Computed properties of MgHf2Sn (P4/mmm)

This crystal was built from MgZr2Sn (P4/mmm) by replacing Zr by Hf.

Method
Structure relaxed by r2SCAN in our DFT code. Relaxed separately: PBEsol (our DFT code).

Computing times, on virtual CPUs of a shared AMD EPYC server
Method | k-points | One run
r2SCAN (our DFT code) | 8×8×8 | 42 s on 1 CPU
PBEsol (our DFT code) | 8×8×8 | 26 s on 1 CPU
SCAN (GPAW) | 8×8×8 | not given
rMS-RPBEl (VASP) | 8×8×8 | not given
HSE06 (our DFT code) | 7×7×7 | 36 s on 4 CPUs
HSE12s (our DFT code) | 7×7×7 | 39 s on 4 CPUs
One run is the wall time to compute the 4-atom cell from scratch, at fixed geometry with those k-points, plus any analysis of its bands, orbitals and charges, which differs between methods.

The plasma energy is the unscreened one, from the bands' slopes on the Fermi surface, which was sampled on a fine grid of its own, and not on the k-mesh. It is not the plasmon's energy, which is shifted by transitions between bands. Among metals that have been measured, Drude fits to optical data mostly come within 10% of such values for simple and noble metals. They are up to about 40% lower for transition metals and their compounds, and lower still for strongly correlated ones. The mean over directions is a root mean square. Spin-orbit coupling can matter with Hf: in tests on metals with 5d elements, it lowered the plasma energy by 5% typically and 17% at most. The resistivity is only the part that phonons cause in a perfect, ordered crystal, by the Boltzmann equation with harmonic phonons and no thermal expansion. In tests, half of 74 compounds measured 1.1 to 2 times r2SCAN's value, or 1.2 to 2.1 times PBEsol's, in part from their defects. A quarter measured more, carbides often several times as much, and a few about a third less than was computed. Spin-orbit coupling is left out, and can matter with Hf: in tests with Ta, W, Re, Ir and Pt, leaving it out put the resistivity 4 to 36% low. The mean over directions is the inverse of the mean conductivity, and is near a polycrystal's value.

Structure
{"space_group": "P4/mmm (No. 123)", "abc_angstrom": [4.332, 4.332, 4.504], "angles": [90, 90, 90], "sites": [["Mg", "1a", 0, 0, 0], ["Hf", "2e", 0, 0.5, 0.5], ["Sn", "1c", 0.5, 0.5, 0]]}

Properties
Formation energy (eV/atom): r2SCAN gives −0.189, PBEsol gives −0.210
Volume per atom (Å³): r2SCAN gives 21.13, PBEsol gives 20.63
Resistivity from phonons at 300 K (mean over directions), in μΩ cm: r2SCAN gives 22.0, PBEsol gives 24.9
Drude plasma energy (mean over directions), in eV: r2SCAN gives 5.07, PBEsol gives 5.00

It has no band gap in r2SCAN, and the states at the Fermi level are mainly Hf d. It has none in HSE06 or HSE12s either.

Stability
At 0 K, r2SCAN finds no imaginary vibration in a supercell of 108 atoms.